Relaxed structures: Sr2RuSnO6

Hydrostatic pressure was applied to Sr2RuSnO6. The atoms and the lattice relaxed at each pressure.

Sr2RuSnO6 (P4/mmm), spin-polarized, unstable to distortion according to a learned potential, relaxed in r2SCAN (VASP):
{"group": "P4/mmm", "cell": {"a": 5.683, "c": 3.989}, "sites": [["O", "1b", 0, 0, 0.5], ["O", "1d", 0.5, 0.5, 0.5], ["O", "4j", 0.2473, 0.2473, 0], ["Ru", "1a", 0, 0, 0], ["Sn", "1c", 0.5, 0.5, 0], ["Sr", "2e", 0, 0.5, 0.5]]}

Sr2RuSnO6 (P4/mmm), spin-polarized, unstable to distortion according to a learned potential, relaxed in PBEsol (Quantum ESPRESSO) (doubtful):
{"group": "P4/mmm", "cell": {"a": 5.696, "c": 3.897}, "sites": [["O", "1b", 0, 0, 0.5], ["O", "1d", 0.5, 0.5, 0.5], ["O", "4j", 0.2473, 0.2473, 0], ["Ru", "1a", 0, 0, 0], ["Sn", "1c", 0.5, 0.5, 0], ["Sr", "2e", 0, 0.5, 0.5]]}

Sr2RuSnO6 (P4/mmm), spin-polarized, unstable to distortion according to a learned potential, relaxed in vdW-DF-cx (SIESTA) (doubtful):
{"group": "P4/mmm", "cell": {"a": 5.729, "c": 3.932}, "sites": [["O", "1b", 0, 0, 0.5], ["O", "1d", 0.5, 0.5, 0.5], ["O", "4j", 0.2463, 0.2463, 0], ["Ru", "1a", 0, 0, 0], ["Sn", "1c", 0.5, 0.5, 0], ["Sr", "2e", 0, 0.5, 0.5]]}

Sr2RuSnO6 (P4/mmm), at 5 GPa, spin-polarized, relaxed in r2SCAN (VASP):
{"group": "P4/mmm", "cell": {"a": 5.632, "c": 3.952}, "sites": [["O", "1b", 0, 0, 0.5], ["O", "1d", 0.5, 0.5, 0.5], ["O", "4j", 0.2473, 0.2473, 0], ["Ru", "1a", 0, 0, 0], ["Sn", "1c", 0.5, 0.5, 0], ["Sr", "2e", 0, 0.5, 0.5]]}

Sr2RuSnO6 (P4/mmm), at 5 GPa, spin-polarized, relaxed in PBEsol (Quantum ESPRESSO) (doubtful):
{"group": "P4/mmm", "cell": {"a": 5.642, "c": 3.867}, "sites": [["O", "1b", 0, 0, 0.5], ["O", "1d", 0.5, 0.5, 0.5], ["O", "4j", 0.2473, 0.2473, 0], ["Ru", "1a", 0, 0, 0], ["Sn", "1c", 0.5, 0.5, 0], ["Sr", "2e", 0, 0.5, 0.5]]}
